Relaxed structures: NiSi2

A uniaxial stress strained NiSi2 along [001]. Positive strain is tensile. The atoms and the rest of the lattice relaxed, so that the only stress is the imposed one.

NiSi2 (Fm-3m), -2.4% uniaxial strain along [001], relaxed in PBE (VASP):
{"group": "I4/mmm", "cell": {"a": 3.888, "c": 5.313}, "sites": [["Ni", "2a", 0, 0, 0], ["Si", "4d", 0, 0.5, 0.25]]}

NiSi2 (Fm-3m), -1.2% uniaxial strain along [001], relaxed in PBE (VASP):
{"group": "I4/mmm", "cell": {"a": 3.868, "c": 5.378}, "sites": [["Ni", "2a", 0, 0, 0], ["Si", "4d", 0, 0.5, 0.25]]}

NiSi2 (Fm-3m), +1.2% uniaxial strain along [001], relaxed in PBE (VASP):
{"group": "I4/mmm", "cell": {"a": 3.83, "c": 5.509}, "sites": [["Ni", "2a", 0, 0, 0], ["Si", "4d", 0, 0.5, 0.25]]}

NiSi2 (Fm-3m), +2.4% uniaxial strain along [001], relaxed in PBE (VASP):
{"group": "I4/mmm", "cell": {"a": 3.812, "c": 5.574}, "sites": [["Ni", "2a", 0, 0, 0], ["Si", "4d", 0, 0.5, 0.25]]}

NiSi2 (Fm-3m), +2.4% uniaxial strain along [001], other dimensions held, relaxed in PBE (VASP):
{"group": "I4/mmm", "cell": {"a": 3.849, "c": 5.574}, "sites": [["Ni", "2a", 0, 0, 0], ["Si", "4d", 0, 0.5, 0.25]]}
